Relaxed structures: Rb2VCl4Br2

Films of Rb2VCl4Br2 were cut with (100) or (101) faces. Each has the bulk's composition, and bare surfaces. Indices refer to the conventional cell of the ordered crystal (I4/mmm). On the cubic axes of the simpler crystal in which Cl and Br aren't told apart, (100) is of the type {110} and (101) is of the type {111}. The in-plane lattice was held at the bulk's, and all atoms relaxed.

Rb2VCl4Br2 (I4/mmm), spin-polarized, relaxed in PBEsol:
{"group": "I4/mmm", "cell": {"a": 7.084, "c": 9.956}, "sites": [["Br", "4e", 0, 0, 0.2486], ["Cl", "8h", 0.229, 0.229, 0], ["Rb", "4d", 0, 0.5, 0.25], ["V", "2a", 0, 0, 0]]}

Rb2VCl4Br2 (I4/mmm), spin-polarized, relaxed in r2SCAN+D3(BJ)-ATM:
{"group": "I4/mmm", "cell": {"a": 7.084, "c": 10.058}, "sites": [["Br", "4e", 0, 0, 0.2486], ["Cl", "8h", 0.2302, 0.2302, 0], ["Rb", "4d", 0, 0.5, 0.25], ["V", "2a", 0, 0, 0]]}

The (100) surface of Rb2VCl4Br2 (I4/mmm), 10.6 Å film, spin-polarized, relaxed in r2SCAN:
27
Lattice="7.1564 0 0 0 10.173 0 0 0 23.3294" pbc="T T F"
Cl 1.911 5.087 6.439
Cl 5.245 5.087 6.439
Br 3.578 2.576 8.026
V 3.578 5.087 7.977
Br 3.578 7.597 8.026
Rb 0 2.773 8.223
Rb 0 7.4 8.223
Cl 1.979 5.087 9.714
Cl 5.177 5.087 9.714
Cl 1.618 0 10.02
Cl 5.539 0 10.02
V 0 0 11.665
Br 0 2.512 11.665
Rb 3.578 2.608 11.665
Rb 3.578 7.565 11.665
Br 0 7.661 11.665
Cl 1.618 0 13.309
Cl 5.539 0 13.309
Cl 1.979 5.087 13.616
Cl 5.177 5.087 13.616
Rb 0 2.773 15.106
Rb 0 7.4 15.106
Br 3.578 2.576 15.303
Br 3.578 7.597 15.303
V 3.578 5.087 15.352
Cl 1.911 5.087 16.89
Cl 5.245 5.087 16.89

The (100) surface of Rb2VCl4Br2 (I4/mmm), 10.6 Å film, spin-polarized, relaxed in PBEsol:
27
Lattice="7.0835 0 0 0 9.9569 0 0 0 23.3294" pbc="T T F"
Cl 1.869 4.978 6.531
Cl 5.214 4.978 6.531
V 3.542 4.978 8.045
Br 3.542 2.502 8.059
Br 3.542 7.455 8.059
Rb 0 2.7 8.284
Rb 0 7.257 8.284
Cl 1.959 4.978 9.762
Cl 5.124 4.978 9.762
Cl 1.619 0 10.03
Cl 5.465 0 10.03
V 0 0 11.665
Br 0 2.485 11.665
Rb 3.542 2.5 11.665
Br 0 7.472 11.665
Rb 3.542 7.457 11.665
Cl 1.619 0 13.299
Cl 5.465 0 13.299
Cl 1.959 4.978 13.567
Cl 5.124 4.978 13.567
Rb 0 2.7 15.046
Rb 0 7.257 15.046
Br 3.542 2.502 15.27
V 3.542 4.978 15.284
Br 3.542 7.455 15.27
Cl 1.869 4.978 16.798
Cl 5.214 4.978 16.798

The (101) surface of Rb2VCl4Br2 (I4/mmm), 11.5 Å film, spin-polarized, relaxed in r2SCAN:
18
Lattice="7.1748 -0.024 0 -3.5851 6.2149 0 0 0 21.658" pbc="T T F"
Br 1.814 3.084 6.355
Cl 3.571 0.168 6.574
Cl 5.218 3.008 6.574
Rb 7.158 -0.014 6.658
V 3.545 2.081 7.842
Cl 1.89 1.177 9.201
Cl 3.507 3.966 9.201
Br 5.279 1.075 9.38
Rb -0.018 4.147 9.363
Rb 3.515 2.098 12.295
Br -1.782 5.169 12.278
Cl -0.011 2.279 12.457
Cl 1.607 5.068 12.457
V -0.048 4.164 13.816
Rb 7.099 0.02 15
Cl -1.721 3.236 15.084
Cl -0.074 6.077 15.084
Br 1.682 3.161 15.303

The (101) surface of Rb2VCl4Br2 (I4/mmm), 11.5 Å film, spin-polarized, relaxed in PBEsol:
18
Lattice="7.0621 -0.0008 0 -3.5089 6.1287 0 0 0 21.658" pbc="T T F"
Br 1.798 3.051 6.426
Cl 3.524 0.155 6.637
Cl 5.169 2.992 6.637
Rb -3.498 6.122 6.718
V 3.51 2.059 7.898
Cl 1.863 1.154 9.24
Cl 3.477 3.938 9.24
Br 5.222 1.066 9.406
Rb -0.003 4.096 9.373
Rb 3.465 2.085 12.285
Br -1.761 5.115 12.251
Cl -0.015 2.243 12.418
Cl 1.599 5.027 12.418
V -0.048 4.122 13.76
Rb 6.959 0.059 14.94
Cl -1.707 3.189 15.021
Cl -0.063 6.026 15.021
Br 1.663 3.13 15.232

The (101) surface of Rb2VCl4Br2 (I4/mmm), 11.5 Å film, spin-polarized, relaxed in r2SCAN+D3(BJ)-ATM:
18
Lattice="7.0992 -0.0224 0 -3.5461 6.1501 0 0 0 21.658" pbc="T T F"
Br 1.782 3.061 6.38
Cl 3.53 0.15 6.6
Cl 5.177 2.989 6.6
Rb 7.083 -0.013 6.665
V 3.507 2.061 7.872
Cl 1.855 1.157 9.229
Cl 3.47 3.943 9.229
Br 5.24 1.056 9.4
Rb -0.021 4.106 9.377
Rb 3.482 2.075 12.281
Br -1.778 5.125 12.258
Cl -0.009 2.238 12.429
Cl 1.606 5.024 12.429
V -0.046 4.121 13.786
Rb 7.023 0.022 14.993
Cl -1.715 3.192 15.058
Cl -0.069 6.031 15.058
Br 1.679 3.12 15.278
